Relaxed structures: GeP3

One point defect at a time was put into GeP3: Ge-on-P antisite; Ge vacancy. The perfect cell has 32 atoms. Its lattice was held, and the atoms relaxed.

A neutral Ge-on-P antisite in GeP3 (R-3m), 32-atom cell, relaxed in PBEsol (GPAW):
32
Lattice="0 -8.1437 -3.1669 -7.0526 -4.0718 3.1669 -7.0526 4.0718 -3.1669" pbc="T T T"
P -8.789 -7.212 -3.767
P -5.316 -7.212 -3.767
Ge -7.053 -4.021 -3.811
P -12.44 -7.185 -3.74
P -1.665 -7.185 -3.74
P -10.573 -3.973 -3.728
P -3.532 -3.973 -3.728
P -8.913 -1.053 -3.733
P -5.192 -1.053 -3.733
P -7.053 2.139 -3.729
P -8.909 -2.978 -2.611
P -5.197 -2.978 -2.611
Ge -7.053 -6.176 -2.512
Ge -10.583 -6.125 -2.517
Ge -3.523 -6.125 -2.517
Ge -7.053 0.012 -2.491
Ge -7.053 -8.121 -0.654
Ge -10.585 -2.049 -0.663
Ge -3.52 -2.049 -0.663
P -8.899 -5.154 -0.564
P -5.206 -5.154 -0.564
P -7.053 -1.935 -0.571
P -8.74 -0.968 0.545
P -5.365 -0.968 0.545
P -7.053 -10.299 0.567
P -8.92 -7.081 0.579
P -5.185 -7.081 0.579
P -10.58 -4.171 0.572
P -3.525 -4.171 0.572
P -12.43 -0.965 0.561
P -1.675 -0.965 0.561
Ge -7.053 -4.07 0.664

A neutral Ge vacancy in GeP3 (R-3m), 32-atom cell, relaxed in PBEsol (GPAW):
{"group": "R3m", "cell": {"a": 14.105, "c": 9.501}, "sites": [["Ge", "3a", 0, 0, 0.2652], ["Ge", "9b", 0.1671, 0.3342, 0.598], ["Ge", "9b", 0.1692, 0.3385, 0.0741], ["P", "9b", 0.0802, 0.1604, 0.9453], ["P", "9b", 0.0876, 0.1751, 0.3931], ["P", "9b", 0.1575, 0.0788, 0.0617], ["P", "9b", 0.179, 0.0895, 0.599], ["P", "18c", 0.0065, 0.2525, 0.275], ["P", "18c", 0.0891, 0.4127, 0.3891]]}
